Relaxed structures: Al2PAs

Biaxial strain was applied to Al2PAs in the (0001) plane. Positive strain is tensile. Indices refer to the conventional cell of the ordered crystal (R3m). On the cubic axes of the simpler crystal in which P and As aren't told apart, (0001) is of the type {111}. The atoms and the rest of the lattice relaxed, so that the only stress is the imposed one.

Al2PAs (R3m), -1% biaxial strain in the (0001) plane, relaxed in PBE (VASP):
{"group": "R3m", "cell": {"a": 3.933, "c": 39.125}, "sites": [["Al", "3a", 0, 0, 0.2524], ["Al", "3a", 0, 0, 0.4998], ["Al", "3a", 0, 0, 0.7472], ["Al", "3a", 0, 0, 0.9998], ["As", "3a", 0, 0, 0.1891], ["As", "3a", 0, 0, 0.4366], ["P", "3a", 0, 0, 0.6863], ["P", "3a", 0, 0, 0.9388]]}

Al2PAs (R3m), -2% biaxial strain in the (0001) plane, relaxed in PBE (VASP):
{"group": "R3m", "cell": {"a": 3.893, "c": 39.33}, "sites": [["Al", "3a", 0, 0, 0.2522], ["Al", "3a", 0, 0, 0.4996], ["Al", "3a", 0, 0, 0.747], ["Al", "3a", 0, 0, 0.9996], ["As", "3a", 0, 0, 0.1893], ["As", "3a", 0, 0, 0.4368], ["P", "3a", 0, 0, 0.6865], ["P", "3a", 0, 0, 0.939]]}

Al2PAs (R3m), -3% biaxial strain in the (0001) plane, relaxed in PBE (VASP):
{"group": "R3m", "cell": {"a": 3.853, "c": 39.541}, "sites": [["Al", "3a", 0, 0, 0.252], ["Al", "3a", 0, 0, 0.4994], ["Al", "3a", 0, 0, 0.7468], ["Al", "3a", 0, 0, 0.9994], ["As", "3a", 0, 0, 0.1895], ["As", "3a", 0, 0, 0.437], ["P", "3a", 0, 0, 0.6866], ["P", "3a", 0, 0, 0.9392]]}

Al2PAs (R3m), -3% biaxial strain in the (0001) plane, other dimensions held, relaxed in PBE (VASP):
{"group": "R3m", "cell": {"a": 3.853, "c": 38.92}, "sites": [["Al", "3a", 0, 0, 0.2522], ["Al", "3a", 0, 0, 0.4996], ["Al", "3a", 0, 0, 0.747], ["Al", "3a", 0, 0, 0.9996], ["As", "3a", 0, 0, 0.1894], ["As", "3a", 0, 0, 0.4369], ["P", "3a", 0, 0, 0.6865], ["P", "3a", 0, 0, 0.939]]}
